Relaxed structures: RbTlF2

In RbTlF2, every Rb atom was replaced by In or Cs. Each began in the structure of RbTlF2, and the atoms and the lattice relaxed within its symmetry.

RbTlF2 (Amm2), relaxed in HSE06 (VASP):
{"group": "Amm2", "cell": {"a": 3.947, "b": 3.865, "c": 12.878}, "sites": [["F", "2a", 0, 0, 0.3295], ["F", "2b", 0.5, 0, 0.6604], ["Rb", "2b", 0.5, 0, 0.87], ["Tl", "2a", 0, 0, 0.1401]]}

RbTlF2 (Amm2), relaxed in PBEsol (VASP):
{"group": "Amm2", "cell": {"a": 3.902, "b": 3.772, "c": 12.31}, "sites": [["F", "2a", 0, 0, 0.3327], ["F", "2b", 0.5, 0, 0.6553], ["Rb", "2b", 0.5, 0, 0.8747], ["Tl", "2a", 0, 0, 0.1373]]}

RbTlF2 (Amm2), relaxed in r2SCAN (VASP):
{"group": "Amm2", "cell": {"a": 3.932, "b": 3.774, "c": 12.35}, "sites": [["F", "2a", 0, 0, 0.3431], ["F", "2b", 0.5, 0, 0.6691], ["Rb", "2a", 0, 0, 0.1239], ["Tl", "2b", 0.5, 0, 0.8639]]}

RbTlF2 (Amm2), relaxed in LDA (GPAW):
{"group": "Amm2", "cell": {"a": 3.826, "b": 3.646, "c": 11.88}, "sites": [["F", "2a", 0, 0, 0.3315], ["F", "2b", 0.5, 0, 0.6557], ["Rb", "2b", 0.5, 0, 0.8787], ["Tl", "2a", 0, 0, 0.1341]]}

RbTlF2 (Amm2), relaxed in optB88-vdW (SIESTA) (doubtful: it relaxed to a cell whose proportions differ from the given one's by over 8%):
{"group": "Amm2", "cell": {"a": 4.108, "b": 3.76, "c": 11.685}, "sites": [["F", "2a", 0, 0, 0.3482], ["F", "2b", 0.5, 0, 0.6392], ["Rb", "2b", 0.5, 0, 0.8785], ["Tl", "2a", 0, 0, 0.1341]]}

TlInF2 (Amm2), unstable to distortion according to a learned potential, relaxed in PBEsol (VASP):
{"group": "Amm2", "cell": {"a": 3.638, "b": 3.58, "c": 12.687}, "sites": [["F", "2a", 0, 0, 0.3198], ["F", "2b", 0.5, 0, 0.6918], ["In", "2b", 0.5, 0, 0.8689], ["Tl", "2a", 0, 0, 0.1196]]}

TlInF2 (Amm2), unstable to distortion according to a learned potential, relaxed in r2SCAN (VASP):
{"group": "Amm2", "cell": {"a": 3.637, "b": 3.584, "c": 13.261}, "sites": [["F", "2a", 0, 0, 0.3132], ["F", "2b", 0.5, 0, 0.6969], ["In", "2b", 0.5, 0, 0.8657], ["Tl", "2a", 0, 0, 0.1243]]}

TlInF2 (Amm2), unstable to distortion according to a learned potential, relaxed in LDA (GPAW):
{"group": "Amm2", "cell": {"a": 3.58, "b": 3.43, "c": 12.426}, "sites": [["F", "2a", 0, 0, 0.3064], ["F", "2b", 0.5, 0, 0.6813], ["In", "2a", 0, 0, 0.1291], ["Tl", "2b", 0.5, 0, 0.8832]]}

TlInF2 (Amm2), unstable to distortion according to a learned potential, relaxed in optB88-vdW (SIESTA):
{"group": "Amm2", "cell": {"a": 3.77, "b": 3.695, "c": 12.948}, "sites": [["F", "2a", 0, 0, 0.3222], ["F", "2b", 0.5, 0, 0.6869], ["In", "2b", 0.5, 0, 0.8673], ["Tl", "2a", 0, 0, 0.1236]]}

CsTlF2 (Amm2), unstable to distortion according to a learned potential, relaxed in PBEsol (VASP):
{"group": "Amm2", "cell": {"a": 4.007, "b": 3.872, "c": 12.794}, "sites": [["Cs", "2b", 0.5, 0, 0.8806], ["F", "2a", 0, 0, 0.3256], ["F", "2b", 0.5, 0, 0.6541], ["Tl", "2a", 0, 0, 0.1397]]}

CsTlF2 (Amm2), unstable to distortion according to a learned potential, relaxed in r2SCAN (VASP):
{"group": "Amm2", "cell": {"a": 4.051, "b": 3.89, "c": 12.902}, "sites": [["Cs", "2b", 0.5, 0, 0.8816], ["F", "2a", 0, 0, 0.324], ["F", "2b", 0.5, 0, 0.6548], ["Tl", "2a", 0, 0, 0.1397]]}

CsTlF2 (Amm2), unstable to distortion according to a learned potential, relaxed in LDA (GPAW):
{"group": "Amm2", "cell": {"a": 3.918, "b": 3.747, "c": 12.471}, "sites": [["Cs", "2b", 0.5, 0, 0.884], ["F", "2a", 0, 0, 0.3235], ["F", "2b", 0.5, 0, 0.6551], ["Tl", "2a", 0, 0, 0.1373]]}

CsTlF2 (Amm2), unstable to distortion according to a learned potential, relaxed in optB88-vdW (SIESTA) (doubtful: it relaxed to a cell whose proportions differ from the given one's by over 8%):
{"group": "Amm2", "cell": {"a": 4.189, "b": 3.882, "c": 12.308}, "sites": [["Cs", "2b", 0.5, 0, 0.8839], ["F", "2a", 0, 0, 0.3384], ["F", "2b", 0.5, 0, 0.6394], ["Tl", "2a", 0, 0, 0.1382]]}

CsTlF2 (Amm2), held on the lattice of RbTlF2, relaxed in HSE06 (VASP):
{"group": "Amm2", "cell": {"a": 3.946, "b": 3.866, "c": 12.868}, "sites": [["Cs", "2a", 0, 0, 0.1172], ["F", "2a", 0, 0, 0.3441], ["F", "2b", 0.5, 0, 0.6767], ["Tl", "2b", 0.5, 0, 0.862]]}

CsTlF2 (Amm2), held on the lattice of RbTlF2, relaxed in PBEsol (VASP):
{"group": "Amm2", "cell": {"a": 3.902, "b": 3.772, "c": 12.311}, "sites": [["Cs", "2a", 0, 0, 0.1129], ["F", "2a", 0, 0, 0.3507], ["F", "2b", 0.5, 0, 0.6724], ["Tl", "2b", 0.5, 0, 0.8641]]}

CsTlF2 (Amm2), held on the lattice of RbTlF2, relaxed in r2SCAN (VASP):
{"group": "Amm2", "cell": {"a": 3.932, "b": 3.774, "c": 12.347}, "sites": [["Cs", "2b", 0.5, 0, 0.8881], ["F", "2a", 0, 0, 0.3264], ["F", "2b", 0.5, 0, 0.6498], ["Tl", "2a", 0, 0, 0.1357]]}

CsTlF2 (Amm2), held on the lattice of RbTlF2, relaxed in LDA (GPAW):
{"group": "Amm2", "cell": {"a": 3.826, "b": 3.646, "c": 11.88}, "sites": [["Cs", "2b", 0.5, 0, 0.8898], ["F", "2a", 0, 0, 0.3274], ["F", "2b", 0.5, 0, 0.6491], ["Tl", "2a", 0, 0, 0.1338]]}

CsTlF2 (Amm2), held on the lattice of RbTlF2, relaxed in optB88-vdW (SIESTA) (doubtful: it relaxed to a cell whose proportions differ from the given one's by over 8%):
{"group": "Amm2", "cell": {"a": 4.1, "b": 3.764, "c": 11.721}, "sites": [["Cs", "2b", 0.5, 0, 0.8877], ["F", "2a", 0, 0, 0.3443], ["F", "2b", 0.5, 0, 0.6322], ["Tl", "2a", 0, 0, 0.1358]]}
